Relaxed structures: In2GeSiO7

Biaxial strain was applied to In2GeSiO7 in the (010) plane. Positive strain is tensile. Indices refer to the conventional cell of the ordered crystal (Cm). The atoms and the rest of the lattice relaxed, so that the only stress is the imposed one.

In2GeSiO7 (Cm), -2.4% biaxial strain in the (010) plane, relaxed in PBE (VASP):
{"group": "Cm", "cell": {"a": 6.56, "b": 9.106, "c": 4.771, "beta": 102.55}, "sites": [["Ge", "2a", 0.2374, 0, 0.3971], ["In", "4b", 0.0045, 0.3092, 0.999], ["O", "2a", 0.0811, 0.5, 0.3074], ["O", "2a", 0.3813, 0, 0.7542], ["O", "2a", 0.4792, 0.5, 0.4481], ["O", "4b", 0.2441, 0.1697, 0.2168], ["O", "4b", 0.2726, 0.3498, 0.785], ["Si", "2a", 0.2786, 0.5, 0.5915]]}

In2GeSiO7 (Cm), -1.2% biaxial strain in the (010) plane, relaxed in PBE (VASP):
{"group": "Cm", "cell": {"a": 6.64, "b": 8.984, "c": 4.83, "beta": 102.55}, "sites": [["Ge", "2a", 0.2338, 0, 0.4014], ["In", "4b", 0.0036, 0.3086, 0.9994], ["O", "2a", 0.0873, 0.5, 0.3036], ["O", "2a", 0.3857, 0, 0.7487], ["O", "2a", 0.4823, 0.5, 0.462], ["O", "4b", 0.2432, 0.1686, 0.2143], ["O", "4b", 0.27, 0.3481, 0.7831], ["Si", "2a", 0.2773, 0.5, 0.5906]]}

In2GeSiO7 (Cm), +1.2% biaxial strain in the (010) plane, relaxed in PBE (VASP):
{"group": "Cm", "cell": {"a": 6.802, "b": 8.746, "c": 4.947, "beta": 102.55}, "sites": [["Ge", "2a", 0.2282, 0, 0.4096], ["In", "4b", 0.0018, 0.3068, 0.9997], ["O", "2a", 0.0977, 0.5, 0.2984], ["O", "2a", 0.3908, 0, 0.7406], ["O", "2a", 0.487, 0.5, 0.4825], ["O", "4b", 0.2418, 0.1675, 0.2123], ["O", "4b", 0.2664, 0.345, 0.7786], ["Si", "2a", 0.2762, 0.5, 0.5875]]}

In2GeSiO7 (Cm), +2.4% biaxial strain in the (010) plane, relaxed in PBE (VASP):
{"group": "Cm", "cell": {"a": 6.882, "b": 8.632, "c": 5.006, "beta": 102.55}, "sites": [["Ge", "2a", 0.2265, 0, 0.4133], ["In", "4b", 0.0009, 0.3058, 0.0002], ["O", "2a", 0.1014, 0.5, 0.2973], ["O", "2a", 0.3915, 0, 0.7384], ["O", "2a", 0.4881, 0.5, 0.4875], ["O", "4b", 0.2414, 0.1675, 0.2125], ["O", "4b", 0.2656, 0.3437, 0.7763], ["Si", "2a", 0.2766, 0.5, 0.5854]]}

In2GeSiO7 (Cm), +2.4% biaxial strain in the (010) plane, other dimensions held, relaxed in PBE (VASP):
{"group": "Cm", "cell": {"a": 6.882, "b": 8.863, "c": 5.006, "beta": 102.55}, "sites": [["Ge", "2a", 0.2252, 0, 0.4089], ["In", "4b", 0.0012, 0.3084, 0.9995], ["O", "2a", 0.1021, 0.5, 0.2991], ["O", "2a", 0.3914, 0, 0.7362], ["O", "2a", 0.4887, 0.5, 0.4899], ["O", "4b", 0.2387, 0.1649, 0.2085], ["O", "4b", 0.2676, 0.3463, 0.7801], ["Si", "2a", 0.2776, 0.5, 0.5896]]}
